Relaxed structures from a DFT study of Sn on Te's site in Sb2Te3 (R-3m)

They can include metastable forms and reference structures, such as a clean host or a free molecule. Learned potentials proposed many of the starting structures, and made any amorphous part.

A periodic cell (Sb20SnTe29, charge -2), relaxed in r2SCAN+rVV10:
50
Lattice="10.7161 -3.7122 0 -4.2864 2.4748 -10.3073 0 14.8487 0" pbc="T T T"
Sb 6.428 1.133 -8.479
Sb -2.236 16.134 -8.473
Sb 4.365 12.429 -8.431
Sb 2.13 1.206 -8.291
Sb 0.009 4.95 -8.33
Sb 4.318 4.946 -8.308
Sb -2.163 8.651 -8.309
Sb 2.124 8.691 -8.334
Sb 6.44 8.678 -8.338
Sb 0.029 12.373 -8.288
Te 4.295 0.016 -6.657
Te -2.174 3.711 -6.669
Te 6.414 11.181 -6.666
Te 2.131 3.729 -6.61
Te 6.415 3.761 -6.63
Te -0.039 7.428 -6.617
Te 4.26 7.46 -6.623
Te 2.116 11.124 -6.62
Te -2.167 11.172 -6.62
Te 0.015 14.838 -6.627
Te 6.415 -1.228 -3.689
Te 8.6 2.434 -3.701
Te 4.316 2.484 -3.701
Te 2.173 6.147 -3.697
Te 6.474 6.184 -3.701
Te 0.021 9.847 -3.691
Te 4.304 9.882 -3.707
Te 2.136 13.595 -3.661
Te 0.013 2.425 -3.65
Te 8.605 9.898 -3.648
Sb 6.397 1.237 -2.03
Sb -0.011 4.926 -1.981
Sb 4.308 4.915 -1.992
Sb 8.595 4.954 -2.016
Sb 2.116 8.664 -2.016
Sb 6.422 8.661 -1.985
Sb 4.296 12.404 -2.02
Sb 2.057 1.172 -1.876
Sb 8.661 -2.525 -1.847
Sb 0.003 12.48 -1.839
Te 4.295 -0.006 -0.009
Te 8.566 0.003 0
Te 2.155 3.714 -0.006
Te 6.435 3.705 -0.008
Te 0.003 7.423 -0.005
Te 4.286 7.43 -0.003
Te 8.566 7.419 -0.007
Te 2.15 11.128 -0.011
Te 6.423 11.141 -0.002
Sn 10.712 11.135 -0.004

A periodic cell (Sb20SnTe29, charge -2), relaxed in r2SCAN+rVV10:
50
Lattice="10.7161 -3.7122 0 -4.2864 2.4748 -10.3073 0 14.8487 0" pbc="T T T"
Te 6.434 -1.238 -10.259
Te 0.008 2.461 -10.291
Te 2.139 6.135 -10.304
Te -2.149 6.185 -10.286
Te 6.441 6.205 -10.268
Te 0.006 9.886 -10.277
Te 4.299 9.884 -10.275
Te 2.17 13.615 -10.27
Te -2.13 13.618 -10.245
Sb 6.39 1.237 -8.358
Sb 0.003 4.879 -8.351
Sb 4.314 4.924 -8.381
Sb 2.187 8.55 -8.376
Sb 0.048 12.404 -8.354
Sb -2.175 16.141 -8.392
Sb 2.113 1.226 -8.294
Sb -2.115 8.658 -8.268
Sb 6.498 8.737 -8.262
Sb 4.259 12.369 -8.278
Te 4.26 0.031 -6.576
Te -2.169 3.73 -6.597
Te 2.132 3.724 -6.635
Te 6.4 3.714 -6.616
Te -0.006 7.41 -6.626
Te 4.288 7.392 -6.64
Te -2.143 11.143 -6.596
Te 2.136 11.115 -6.635
Te -0.017 14.866 -6.62
Te 6.427 11.247 -6.495
Sn 6.44 -1.299 -4.13
Te 0.029 2.475 -3.671
Te 4.263 2.465 -3.712
Te 8.608 2.458 -3.684
Te 8.602 9.848 -3.684
Te 4.32 9.866 -3.654
Te 2.145 13.589 -3.687
Te 2.177 6.203 -3.612
Te 6.446 6.179 -3.617
Te 0.023 9.898 -3.615
Sb 8.445 -2.404 -2.259
Sb 6.417 1.073 -2.297
Sb 4.405 12.454 -2.218
Sb 2.102 1.242 -1.936
Sb 4.286 4.945 -1.944
Sb 8.557 4.943 -1.904
Sb -0.029 4.977 -1.892
Sb 2.161 8.695 -1.904
Sb 6.44 8.682 -1.891
Sb 0.013 12.382 -1.937
Te 8.555 -0.02 -0.007

A periodic cell (Sb20SnTe29, charge -1, atomic moments summing to 0.6 μB), relaxed in r2SCAN+rVV10:
50
Lattice="10.7161 -3.7122 0 -4.2864 2.4748 -10.3073 0 14.8487 0" pbc="T T T"
Te -4.281 2.478 -10.294
Te 0.01 2.458 -10.295
Te -2.14 6.19 -10.299
Te 6.435 6.215 -10.264
Te 0.01 9.893 -10.28
Te 4.295 9.88 -10.286
Te -2.135 13.63 -10.255
Te 2.153 13.624 -10.275
Sb 6.386 1.235 -8.365
Sb -0.009 4.874 -8.359
Sb 4.296 4.902 -8.381
Sb 2.17 8.546 -8.371
Sb 0.043 12.405 -8.363
Sb -2.188 16.139 -8.386
Sb 2.096 1.22 -8.283
Sb -2.129 8.648 -8.261
Sb 4.241 12.378 -8.297
Sb 6.495 8.722 -8.246
Te 4.287 7.387 -6.652
Te 4.283 0.018 -6.564
Te -2.182 3.732 -6.6
Te 2.126 3.703 -6.635
Te 6.395 3.697 -6.624
Te -0.021 7.388 -6.636
Te 2.124 11.127 -6.645
Te -2.148 11.152 -6.591
Te -0.019 14.872 -6.609
Te 6.401 11.286 -6.5
Sn 6.447 -1.298 -4.133
Te 0.054 2.468 -3.692
Te 4.287 2.468 -3.724
Te 8.608 2.469 -3.691
Te 8.608 9.838 -3.714
Te 4.324 9.872 -3.674
Te 2.158 13.581 -3.721
Te 2.165 6.209 -3.597
Te 6.453 6.21 -3.617
Te 0.025 9.892 -3.625
Sb 8.495 -2.437 -2.302
Sb 6.419 1.102 -2.3
Sb 4.396 12.433 -2.241
Sb 0.038 12.366 -1.957
Sb 2.127 1.227 -1.939
Sb -0.038 4.976 -1.884
Sb 4.3 4.966 -1.949
Sb 8.564 4.956 -1.921
Sb 2.176 8.699 -1.918
Sb 6.445 8.684 -1.884
Te 8.566 -0.025 -0.014
Te 6.425 3.659 -0.01

A periodic cell (Sb20SnTe29), relaxed in r2SCAN+rVV10:
50
Lattice="10.7161 -3.7122 0 -4.2864 2.4748 -10.3073 0 14.8487 0" pbc="T T T"
Te 0.021 2.427 -10.259
Te 4.294 2.433 -10.275
Te 2.14 6.125 -10.272
Te -2.13 6.162 -10.257
Te 0.006 9.881 -10.254
Te 4.282 9.864 -10.264
Te 6.442 13.586 -10.27
Te 6.431 6.184 -10.233
Te -2.155 13.605 -10.234
Te 2.138 13.609 -10.241
Sb 4.297 4.866 -8.354
Sb -2.195 16.103 -8.368
Sb 6.401 1.21 -8.31
Sb -0.01 4.852 -8.313
Sb 2.168 8.532 -8.314
Sb 4.219 12.341 -8.292
Sb 0.046 12.382 -8.347
Sb 2.077 1.194 -8.203
Sb -2.135 8.615 -8.214
Sb 6.477 8.672 -8.178
Te -2.176 3.694 -6.566
Te 2.127 3.679 -6.587
Te 6.403 3.673 -6.585
Te -0.017 7.369 -6.587
Te 4.271 7.369 -6.595
Te 2.107 11.13 -6.602
Te -0.019 14.84 -6.563
Te 4.316 -0.037 -6.52
Te -2.158 11.131 -6.547
Te 6.389 11.261 -6.48
Sn 6.45 -1.288 -4.059
Te 0.081 2.434 -3.677
Te 4.308 2.46 -3.667
Te 4.3 9.838 -3.674
Te 8.606 9.81 -3.702
Te 2.152 13.555 -3.709
Te 8.608 2.455 -3.642
Te 2.155 6.174 -3.581
Te 6.44 6.187 -3.601
Te 0.018 9.857 -3.624
Sb 8.553 -2.496 -2.345
Sb 4.388 12.379 -2.269
Sb 6.424 1.115 -2.235
Sb 2.148 1.188 -1.894
Sb 8.562 4.937 -1.913
Sb 4.302 4.955 -1.916
Sb 2.183 8.66 -1.915
Sb 0.062 12.311 -1.935
Sb -0.033 4.952 -1.817
Sb 6.449 8.652 -1.843

A periodic cell (Sb38SnTe56), relaxed in r2SCAN+rVV10:
95
Lattice="-4.2864 9.8991 -10.3073 -15.0026 3.7122 0 -4.2864 12.3739 10.3073" pbc="T T T"
Te -19.279 13.617 -10.291
Sb -12.944 12.413 -8.293
Sb -8.641 12.388 -8.333
Sb -17.19 12.339 -8.216
Te -10.738 11.168 -6.656
Te -12.812 14.892 -6.657
Te -8.566 14.852 -6.69
Te -4.301 7.448 -6.583
Te -15.001 11.138 -6.633
Te -6.435 11.137 -6.61
Te -17.268 14.773 -6.474
Sn -4.139 9.954 -4.125
Te -6.452 6.138 -3.724
Te -17.116 9.865 -3.703
Te -8.622 9.92 -3.73
Te -14.918 13.623 -3.691
Te -6.448 13.656 -3.7
Te -17.081 17.394 -3.706
Te -10.73 6.181 -3.635
Te -12.829 9.895 -3.626
Te -10.683 13.602 -3.605
Te -12.866 17.321 -3.614
Te -8.563 17.329 -3.627
Sb -6.35 8.701 -2.503
Sb -19.234 16.077 -2.367
Sb -17.129 12.411 -2.334
Sb -12.885 4.942 -1.955
Sb -10.699 16.111 -1.952
Sb -17.129 19.878 -1.954
Sb -8.637 4.902 -1.933
Sb -4.266 4.965 -1.901
Sb -14.987 8.649 -1.928
Sb -10.771 8.632 -1.93
Sb -12.803 12.375 -1.934
Sb -8.531 12.355 -1.905
Sb -14.98 16.1 -1.884
Sb -6.41 16.123 -1.936
Sb -12.826 19.807 -1.942
Sb -8.565 19.815 -1.923
Te -10.715 3.714 -0.013
Te -6.412 3.712 0.003
Te -2.139 3.712 -0.012
Te -12.854 7.432 -0.019
Te -8.559 7.431 0.037
Te -4.275 7.45 0.009
Te -15.003 11.142 0.007
Te -10.692 11.141 0.005
Te -6.404 11.115 0.014
Te -17.155 14.845 0.002
Te -12.845 14.846 0.003
Te -8.563 14.854 0.01
Te -19.272 18.545 -0.001
Te -14.986 18.567 0.01
Te -10.708 18.567 0.007
Te -21.433 22.279 0.011
Te -17.14 22.291 0.008
Te -12.848 22.275 -0.002
Sb -6.33 6.235 1.883
Sb -17.185 9.936 1.867
Sb -12.936 9.902 1.945
Sb -8.499 9.945 1.935
Sb -6.418 13.526 1.867
Sb -15.067 13.618 1.88
Sb -17.154 17.25 1.887
Sb -19.306 20.918 1.91
Sb -10.552 6.318 1.974
Sb -4.274 9.895 1.999
Sb -10.749 13.541 2.023
Sb -8.574 17.224 2.013
Sb -12.89 17.311 1.982
Sb -15.067 21.028 1.99
Sb -10.74 21.027 1.973
Sb -15.037 6.177 2.082
Te -17.126 12.361 3.634
Te -12.871 12.355 3.649
Te -8.543 12.374 3.646
Te -19.274 16.088 3.638
Te -15.001 16.075 3.632
Te -6.416 16.058 3.636
Te -17.145 19.792 3.636
Te -15.005 8.672 3.659
Te -10.672 8.691 3.652
Te -6.394 8.666 3.656
Te -10.708 16.056 3.666
Te -12.862 19.801 3.653
Te -10.711 11.146 6.666
Te -6.426 11.137 6.665
Te -14.998 11.163 6.676
Te -17.147 14.846 6.673
Te -12.866 14.868 6.675
Te -8.558 14.875 6.686
Te -19.291 18.569 6.671
Sb -10.692 13.619 8.342
Sb -15.012 13.635 8.394
Sb -6.426 13.596 8.37

A periodic cell (Sb38SnTe56, charge -1, atomic moments summing to 0.6 μB), relaxed in r2SCAN+rVV10:
95
Lattice="-4.2864 9.8991 -10.3073 -15.0026 3.7122 0 -4.2864 12.3739 10.3073" pbc="T T T"
Te -4.289 9.902 -10.277
Sb -17.142 12.373 -8.265
Sb -12.928 12.383 -8.29
Sb -8.598 12.364 -8.313
Te -10.729 11.143 -6.652
Te -8.577 14.839 -6.678
Te -12.834 14.872 -6.665
Te -4.294 7.443 -6.603
Te -15.003 11.133 -6.64
Te -6.404 11.121 -6.606
Te -17.157 14.841 -6.592
Sn -4.236 9.935 -4.093
Te -6.447 6.156 -3.686
Te -17.135 9.871 -3.684
Te -8.61 9.916 -3.697
Te -14.956 13.616 -3.69
Te -6.459 13.642 -3.692
Te -17.109 17.372 -3.688
Te -10.726 6.176 -3.618
Te -12.838 9.891 -3.622
Te -10.701 13.607 -3.61
Te -12.866 17.323 -3.618
Te -8.565 17.336 -3.625
Sb -6.338 8.721 -2.371
Sb -17.189 12.422 -2.315
Sb -19.267 16.036 -2.328
Sb -10.707 16.112 -1.951
Sb -8.574 4.936 -1.928
Sb -12.86 4.963 -1.932
Sb -4.268 4.958 -1.896
Sb -14.979 8.667 -1.928
Sb -10.709 8.654 -1.948
Sb -12.829 12.375 -1.938
Sb -8.545 12.385 -1.904
Sb -14.998 16.087 -1.91
Sb -6.413 16.12 -1.938
Sb -12.833 19.809 -1.941
Sb -8.558 19.816 -1.922
Sb -17.144 19.851 -1.944
Te -10.72 3.712 0.011
Te -6.413 3.698 0.007
Te -2.145 3.707 -0.004
Te -12.861 7.436 0.004
Te -8.565 7.426 0.027
Te -4.287 7.437 0.004
Te -15.013 11.143 0.015
Te -10.707 11.147 -0.001
Te -6.42 11.127 0
Te -17.161 14.841 -0.004
Te -12.86 14.846 -0.003
Te -8.573 14.851 0.001
Te -19.285 18.547 0.003
Te -15.003 18.558 0.001
Te -10.712 18.563 0.015
Te -21.438 22.273 0.008
Te -17.144 22.285 0.009
Te -12.858 22.27 0.008
Sb -6.379 6.205 1.89
Sb -17.196 9.919 1.894
Sb -12.948 9.93 1.936
Sb -8.544 9.92 1.929
Sb -6.443 13.531 1.881
Sb -15.08 13.619 1.889
Sb -17.171 17.247 1.892
Sb -19.308 20.912 1.904
Sb -14.981 6.189 2.037
Sb -10.611 6.286 1.951
Sb -4.31 9.883 1.96
Sb -10.755 13.569 2.009
Sb -12.893 17.313 1.977
Sb -8.57 17.276 2.007
Sb -15.058 21.016 1.991
Sb -10.714 21.03 1.986
Te -10.687 8.681 3.636
Te -6.412 8.658 3.631
Te -17.152 12.368 3.623
Te -12.874 12.375 3.65
Te -8.562 12.369 3.639
Te -19.294 16.075 3.622
Te -15.019 16.076 3.631
Te -6.427 16.059 3.634
Te -17.16 19.778 3.635
Te -15.006 8.676 3.654
Te -10.721 16.072 3.659
Te -12.879 19.786 3.654
Te -10.716 11.137 6.675
Te -6.424 11.139 6.67
Te -15.004 11.164 6.68
Te -17.146 14.859 6.688
Te -12.863 14.867 6.683
Te -8.562 14.863 6.688
Te -19.288 18.575 6.687
Sb -14.995 13.648 8.388
Sb -10.688 13.613 8.354
Sb -6.419 13.605 8.376

A periodic cell (Sb38SnTe56, charge -2), relaxed in r2SCAN+rVV10:
95
Lattice="-4.2864 9.8991 -10.3073 -15.0026 3.7122 0 -4.2864 12.3739 10.3073" pbc="T T T"
Te -4.3 9.899 -10.279
Sb -17.105 12.395 -8.276
Sb -12.891 12.377 -8.285
Sb -8.568 12.372 -8.291
Te -4.295 7.433 -6.569
Te -14.999 11.134 -6.619
Te -10.729 11.14 -6.611
Te -6.428 11.127 -6.565
Te -17.127 14.865 -6.595
Te -12.838 14.868 -6.636
Te -8.578 14.855 -6.64
Sn -4.292 9.901 -4.15
Te -10.725 6.182 -3.658
Te -6.434 6.166 -3.708
Te -17.141 9.88 -3.722
Te -12.847 9.896 -3.664
Te -8.593 9.905 -3.716
Te -14.989 13.621 -3.729
Te -10.726 13.61 -3.657
Te -6.45 13.627 -3.72
Te -17.129 17.334 -3.731
Te -12.868 17.32 -3.667
Te -8.563 17.325 -3.661
Sb -6.322 8.733 -2.296
Sb -17.261 12.439 -2.309
Sb -19.299 15.962 -2.302
Sb -12.86 4.967 -1.954
Sb -14.995 8.682 -1.96
Sb -10.691 8.658 -1.96
Sb -12.876 12.371 -1.97
Sb -15.034 16.072 -1.958
Sb -10.729 16.098 -1.973
Sb -6.42 16.097 -1.959
Sb -17.161 19.799 -1.977
Sb -12.852 19.795 -1.962
Sb -8.55 4.966 -1.945
Sb -4.274 4.961 -1.935
Sb -8.564 12.389 -1.934
Sb -8.566 19.807 -1.944
Te -10.727 3.716 0.016
Te -6.42 3.707 -0.008
Te -2.145 3.709 0.003
Te -12.87 7.426 0.015
Te -8.556 7.436 0.009
Te -4.282 7.44 -0.006
Te -15.012 11.143 0.02
Te -10.715 11.142 -0.003
Te -6.418 11.128 -0.015
Te -17.165 14.84 -0.003
Te -8.575 14.845 -0.007
Te -12.87 14.852 -0.003
Te -19.29 18.546 0.012
Te -15.008 18.554 0.001
Te -10.719 18.562 0.017
Te -21.441 22.279 0.014
Te -17.146 22.274 0.004
Te -12.86 22.267 0.011
Sb -6.401 6.21 1.919
Sb -17.188 9.928 1.918
Sb -12.939 9.95 1.948
Sb -8.565 9.91 1.943
Sb -6.437 13.544 1.91
Sb -15.067 13.623 1.915
Sb -17.167 17.261 1.919
Sb -19.296 20.916 1.916
Sb -14.956 6.2 2.042
Sb -10.628 6.274 1.954
Sb -4.314 9.887 1.96
Sb -10.74 13.594 2.011
Sb -12.88 17.317 1.992
Sb -8.558 17.317 2.023
Sb -15.032 21.02 2.004
Sb -10.705 21.039 2.013
Te -15.013 8.681 3.689
Te -10.696 8.688 3.663
Te -6.424 8.655 3.667
Te -17.164 12.374 3.662
Te -12.879 12.386 3.683
Te -8.574 12.368 3.673
Te -19.303 16.073 3.663
Te -15.027 16.075 3.671
Te -10.726 16.075 3.694
Te -6.433 16.055 3.669
Te -17.163 19.78 3.674
Te -12.885 19.785 3.698
Te -10.718 11.126 6.635
Te -6.425 11.136 6.64
Te -15.003 11.15 6.635
Te -17.148 14.857 6.646
Te -8.565 14.855 6.647
Te -19.29 18.576 6.646
Te -12.861 14.859 6.65
Sb -10.706 13.602 8.339
Sb -14.999 13.636 8.36
Sb -6.428 13.61 8.356

A periodic cell (Sb20SnTe29), relaxed in HSE06:
50
Lattice="10.7161 -3.7122 0 -4.2864 2.4748 -10.3073 0 14.8487 0" pbc="T T T"
Te 0.011 2.461 -10.261
Te 4.307 2.469 -10.295
Te -2.135 6.198 -10.301
Te 2.133 6.165 -10.304
Te 6.417 6.22 -10.269
Te -2.171 13.64 -10.267
Te 2.132 13.624 -10.261
Sb 6.389 1.249 -8.373
Sb 4.297 4.887 -8.4
Sb 2.168 8.532 -8.366
Sb 0.076 12.428 -8.397
Sb -2.2 16.149 -8.424
Sb -0.025 4.863 -8.348
Sb 4.2 12.376 -8.309
Sb 2.058 1.212 -8.244
Sb -2.139 8.645 -8.24
Sb 6.484 8.693 -8.216
Te 2.116 3.688 -6.664
Te 6.403 3.697 -6.657
Te -0.023 7.405 -6.653
Te 4.253 7.393 -6.664
Te 2.107 11.182 -6.666
Te 4.332 -0.009 -6.574
Te -2.183 3.72 -6.631
Te -2.165 11.163 -6.613
Te -0.008 14.864 -6.623
Te 6.379 11.298 -6.543
Sn 6.444 -1.288 -4.113
Te 0.089 2.449 -3.691
Te 4.309 2.495 -3.699
Te 8.601 2.49 -3.654
Te 8.612 9.837 -3.72
Te 4.285 9.876 -3.687
Te 2.152 13.589 -3.722
Te 2.146 6.218 -3.578
Te 6.434 6.233 -3.602
Te 0.007 9.9 -3.626
Sb 8.58 -2.488 -2.401
Sb 6.415 1.162 -2.334
Sb 4.359 12.396 -2.324
Sb 4.293 5.007 -1.953
Sb 0.065 12.327 -1.96
Sb 2.14 1.213 -1.906
Sb 8.541 4.985 -1.929
Sb 2.175 8.695 -1.947
Sb 6.444 8.677 -1.85
Sb -0.05 4.985 -1.818
Te 0.022 0.013 -0.007
Te 4.291 7.444 -0.002
Te 8.56 7.43 -0.009

A periodic cell (Sb20SnTe29, charge -1, net moment 1 μB), relaxed in HSE06:
50
Lattice="10.7161 -3.7122 0 -4.2864 2.4748 -10.3073 0 14.8487 0" pbc="T T T"
Te -4.258 2.471 -10.282
Te 0.004 2.458 -10.264
Te 4.296 2.46 -10.302
Te -2.141 6.188 -10.303
Te 2.136 6.168 -10.292
Te 6.422 6.205 -10.277
Te 0.007 9.904 -10.302
Te 4.288 9.894 -10.297
Te 2.157 13.605 -10.254
Te -2.155 13.613 -10.24
Sb 6.38 1.246 -8.386
Sb -0.014 4.86 -8.36
Sb 4.3 4.9 -8.394
Sb 2.182 8.526 -8.371
Sb 0.079 12.419 -8.379
Sb -2.193 16.152 -8.417
Sb 2.085 1.213 -8.275
Sb 4.222 12.37 -8.286
Sb -2.119 8.65 -8.25
Sb 6.508 8.712 -8.248
Te 2.117 3.697 -6.665
Te 6.408 3.702 -6.657
Te -0.018 7.408 -6.65
Te 4.264 7.383 -6.673
Te 2.132 11.162 -6.656
Te 4.294 0.017 -6.603
Te -2.174 3.722 -6.636
Te -2.151 11.14 -6.623
Te 0.011 14.858 -6.64
Te 6.407 11.246 -6.54
Sn 6.453 -1.296 -4.111
Te 0.063 2.457 -3.673
Te 4.289 2.481 -3.69
Te 8.598 2.479 -3.652
Te 8.618 9.845 -3.677
Te 4.3 9.873 -3.654
Te 2.157 13.59 -3.696
Te 2.152 6.208 -3.579
Te 6.441 6.208 -3.597
Te 0.015 9.898 -3.606
Sb 8.53 -2.45 -2.335
Sb 6.416 1.125 -2.32
Sb 4.381 12.416 -2.285
Sb 4.288 4.986 -1.951
Sb 2.12 1.226 -1.91
Sb 8.547 4.968 -1.906
Sb 2.17 8.695 -1.917
Sb 6.442 8.675 -1.861
Sb 0.052 12.35 -1.946
Sb -0.048 4.98 -1.85

A periodic cell (Sb20SnTe29, charge -2), relaxed in HSE06:
50
Lattice="10.7161 -3.7122 0 -4.2864 2.4748 -10.3073 0 14.8487 0" pbc="T T T"
Te 6.447 -1.242 -10.256
Te -0.002 2.462 -10.277
Te 4.279 2.456 -10.306
Te -2.152 6.183 -10.295
Te 2.138 6.154 -10.294
Te 6.435 6.203 -10.273
Te 0.007 9.89 -10.281
Te 4.298 9.887 -10.275
Te 2.171 13.604 -10.259
Te -2.138 13.608 -10.232
Sb 6.385 1.231 -8.375
Sb 0.007 4.871 -8.362
Sb 4.303 4.919 -8.388
Sb 2.184 8.535 -8.378
Sb 0.058 12.411 -8.362
Sb -2.178 16.141 -8.407
Sb 2.116 1.219 -8.307
Sb -2.114 8.66 -8.268
Sb 6.513 8.743 -8.269
Sb 4.257 12.375 -8.28
Te 2.125 3.703 -6.667
Te 6.398 3.702 -6.659
Te -0.019 7.406 -6.662
Te 4.289 7.394 -6.687
Te 2.143 11.126 -6.676
Te 0.003 14.866 -6.658
Te 4.263 0.036 -6.616
Te -2.163 3.726 -6.647
Te -2.14 11.143 -6.63
Te 6.425 11.23 -6.54
Sn 6.434 -1.295 -4.119
Te 4.257 2.452 -3.68
Te 8.604 2.455 -3.654
Te 2.157 13.598 -3.664
Te 0.025 2.476 -3.641
Te 2.168 6.201 -3.559
Te 6.452 6.19 -3.576
Te 8.598 9.85 -3.649
Te 0.016 9.902 -3.569
Te 4.327 9.883 -3.622
Sb 6.417 1.084 -2.278
Sb 8.453 -2.405 -2.243
Sb 4.395 12.452 -2.2
Sb 2.096 1.239 -1.924
Sb 4.292 4.946 -1.943
Sb 8.549 4.939 -1.893
Sb -0.041 4.978 -1.879
Sb 2.169 8.706 -1.899
Sb 6.436 8.69 -1.879
Sb 0.025 12.391 -1.931

A periodic cell (Sb20SnTe29), relaxed in DD-RSH-CAM:
50
Lattice="10.7161 -3.7122 0 -4.2864 2.4748 -10.3073 0 14.8487 0" pbc="T T T"
Te 0.013 2.461 -10.281
Te 4.3 2.465 -10.306
Te -2.134 6.198 -10.298
Te 6.422 6.218 -10.269
Te 0.001 9.912 -10.298
Te -2.165 13.635 -10.265
Te 2.133 13.631 -10.271
Sb 6.389 1.242 -8.366
Sb 4.291 4.895 -8.384
Sb 2.159 8.55 -8.357
Sb 0.05 12.418 -8.382
Sb -2.192 16.137 -8.41
Sb 2.073 1.214 -8.254
Sb -0.013 4.878 -8.346
Sb 4.208 12.375 -8.316
Sb -2.143 8.647 -8.249
Sb 6.478 8.696 -8.222
Te 4.314 -0.005 -6.562
Te -2.182 3.725 -6.616
Te 2.121 3.693 -6.628
Te 6.398 3.693 -6.627
Te -0.027 7.396 -6.626
Te 4.264 7.393 -6.64
Te -2.157 11.165 -6.585
Te 2.103 11.162 -6.638
Te -0.019 14.87 -6.6
Te 6.382 11.295 -6.529
Sn 6.444 -1.281 -4.115
Te 2.152 13.59 -3.753
Te 0.083 2.465 -3.717
Te 4.305 2.491 -3.721
Te 8.606 2.489 -3.69
Te 8.602 9.838 -3.745
Te 0.012 9.895 -3.652
Te 4.299 9.876 -3.714
Te 2.151 6.21 -3.605
Te 6.439 6.23 -3.63
Sb 8.561 -2.473 -2.365
Sb 6.42 1.154 -2.3
Sb 4.366 12.404 -2.288
Sb 4.301 4.99 -1.953
Sb 2.177 8.7 -1.952
Sb 0.056 12.345 -1.97
Sb 2.14 1.215 -1.927
Sb -0.042 4.981 -1.853
Sb 8.55 4.973 -1.942
Sb 6.441 8.688 -1.875
Te 0.011 0.007 0
Te 6.424 3.687 0
Te 8.563 7.42 -0.001

A periodic cell (Sb20SnTe29, charge -1, net moment 1 μB), relaxed in DD-RSH-CAM:
50
Lattice="10.7161 -3.7122 0 -4.2864 2.4748 -10.3073 0 14.8487 0" pbc="T T T"
Te -4.274 2.475 -10.284
Te 0.009 2.458 -10.289
Te -2.14 6.189 -10.297
Te 6.434 6.21 -10.27
Te 0.01 9.894 -10.284
Te 4.294 9.885 -10.289
Te 2.155 13.619 -10.27
Te -2.14 13.626 -10.248
Sb 6.388 1.237 -8.369
Sb -0.007 4.875 -8.359
Sb 4.299 4.906 -8.384
Sb 2.179 8.543 -8.369
Sb 0.051 12.408 -8.365
Sb -2.184 16.14 -8.394
Sb 2.091 1.218 -8.28
Sb -2.128 8.646 -8.258
Sb 4.237 12.372 -8.294
Sb 6.493 8.71 -8.247
Te 4.284 0.018 -6.576
Te -2.178 3.726 -6.611
Te 2.125 3.704 -6.639
Te 6.397 3.697 -6.629
Te -0.015 7.394 -6.632
Te 4.281 7.382 -6.647
Te -2.146 11.148 -6.594
Te 2.123 11.131 -6.642
Te -0.016 14.868 -6.612
Te 6.408 11.27 -6.508
Sn 6.45 -1.291 -4.127
Te 0.055 2.47 -3.693
Te 4.286 2.474 -3.721
Te 8.605 2.474 -3.685
Te 8.609 9.84 -3.709
Te 4.316 9.869 -3.674
Te 2.153 13.586 -3.722
Te 2.165 6.213 -3.604
Te 6.445 6.208 -3.622
Te 0.02 9.895 -3.63
Sb 8.51 -2.445 -2.303
Sb 6.416 1.117 -2.296
Sb 4.386 12.426 -2.249
Sb 0.04 12.365 -1.955
Sb 2.123 1.229 -1.935
Sb -0.035 4.977 -1.879
Sb 4.296 4.967 -1.949
Sb 8.557 4.96 -1.917
Sb 2.171 8.7 -1.918
Sb 6.445 8.682 -1.882
Te 8.569 -0.021 -0.008
Te 6.425 3.669 -0.001

A periodic cell (Sb20SnTe29, charge -2), relaxed in DD-RSH-CAM:
50
Lattice="10.7161 -3.7122 0 -4.2864 2.4748 -10.3073 0 14.8487 0" pbc="T T T"
Te 6.439 -1.238 -10.259
Te 0.001 2.464 -10.28
Te 2.138 6.145 -10.299
Te -2.15 6.185 -10.294
Te 6.438 6.205 -10.272
Te 0.007 9.887 -10.279
Te 4.3 9.883 -10.277
Te 2.172 13.609 -10.262
Te -2.132 13.611 -10.237
Sb 6.386 1.233 -8.367
Sb 0.009 4.878 -8.353
Sb 4.304 4.92 -8.38
Sb 2.181 8.542 -8.372
Sb 0.053 12.409 -8.354
Sb -2.177 16.138 -8.398
Sb 2.117 1.221 -8.299
Sb -2.117 8.66 -8.262
Sb 6.51 8.741 -8.261
Sb 4.258 12.376 -8.276
Te 4.291 7.397 -6.657
Te 4.263 0.037 -6.58
Te -2.167 3.725 -6.615
Te 2.127 3.706 -6.635
Te 6.393 3.701 -6.624
Te -0.019 7.405 -6.63
Te -2.141 11.146 -6.597
Te 2.139 11.121 -6.645
Te -0.005 14.869 -6.627
Te 6.423 11.241 -6.508
Sn 6.435 -1.295 -4.139
Te 0.03 2.478 -3.671
Te 4.255 2.453 -3.715
Te 8.609 2.454 -3.687
Te 8.599 9.847 -3.684
Te 4.33 9.878 -3.654
Te 2.156 13.595 -3.695
Te 2.17 6.199 -3.59
Te 6.454 6.191 -3.607
Te 0.017 9.901 -3.599
Sb 6.415 1.085 -2.283
Sb 8.455 -2.407 -2.248
Sb 4.391 12.449 -2.202
Sb 4.292 4.945 -1.95
Sb 2.099 1.238 -1.933
Sb 8.551 4.937 -1.902
Sb -0.039 4.977 -1.887
Sb 2.168 8.703 -1.907
Sb 6.436 8.688 -1.887
Sb 0.024 12.39 -1.939
Te 8.561 -0.019 0
